Computed properties of Ca3Mg4 (I4/mmm)

The starting structure is a calculated one from the Alexandria database (agm003257823).

We optimised the atoms and lattice with plane-wave r2SCAN in VASP, keeping the symmetry. We then ran TASK (VASP) on the result. For comparison we relaxed it with PBEsol (VASP) and the machine-learned potential SevenNet-l3i5.

Computing times, on virtual CPUs of a shared Intel Xeon server
Method | k-points | One run
r2SCAN (VASP) | 10×10×10 | 2.4 min on 4 CPUs
PBEsol (VASP) | 10×10×10 | 3.4 min on 1 CPU
r2SCAN-L (VASP) | 10×10×10 | 2.8 min on 2 CPUs
TASK (VASP) | 10×10×10 | 22 min on 2 CPUs
SevenNet-l3i5 | n/a | under 1 s on 1 CPU
One run is the wall time to compute the 7-atom cell from scratch, at fixed geometry with those k-points, plus any analysis of its bands, orbitals and charges, which differs between methods.

TASK is a meta-GGA for band gaps, whose exchange depends strongly on the kinetic energy density, with LDA correlation. The density of states is a broadened average over interpolated bands, and can be 20% or more from the value at the Fermi level itself.

Formation energy (eV/atom): r2SCAN gives −0.047, PBEsol gives −0.051, SevenNet-l3i5 gives −0.035
Volume per atom (Å³): r2SCAN gives 30.22, PBEsol gives 29.43, SevenNet-l3i5 gives 30.55
Bulk modulus (GPa): PBEsol gives 27, SevenNet-l3i5 gives 25
Density of states at E_F (states/eV per atom): r2SCAN gives 0.51, PBEsol gives 0.61, TASK gives 0.39
Highest phonon at Γ (cm⁻¹): PBEsol gives 218, SevenNet-l3i5 gives 198

It has no band gap in r2SCAN. With 14×14×14 k-points in place of 10×10×10, r2SCAN gives a density of states at E_F of 0.56 states/eV per atom.

At 0 K, PBEsol finds no imaginary vibration at the zone centre, though SevenNet-l3i5 finds it unstable, with imaginary vibration in a supercell of 28 atoms (down to 68i cm⁻¹).

The crystal is tetragonal (I4/mmm). Its primitive cell in POSCAR format:
Ca3Mg4
1.0
0 -3.7589 0
-3.7589 0 0
1.8795 -1.8795 -14.9716
Mg Ca
4 3
Direct
0.1261 0.8739 0.7478
0.8739 0.1261 0.2522
0.426 0.574 0.148
0.574 0.426 0.852
0 0 0
0.2999 0.7001 0.4002
0.7001 0.2999 0.5998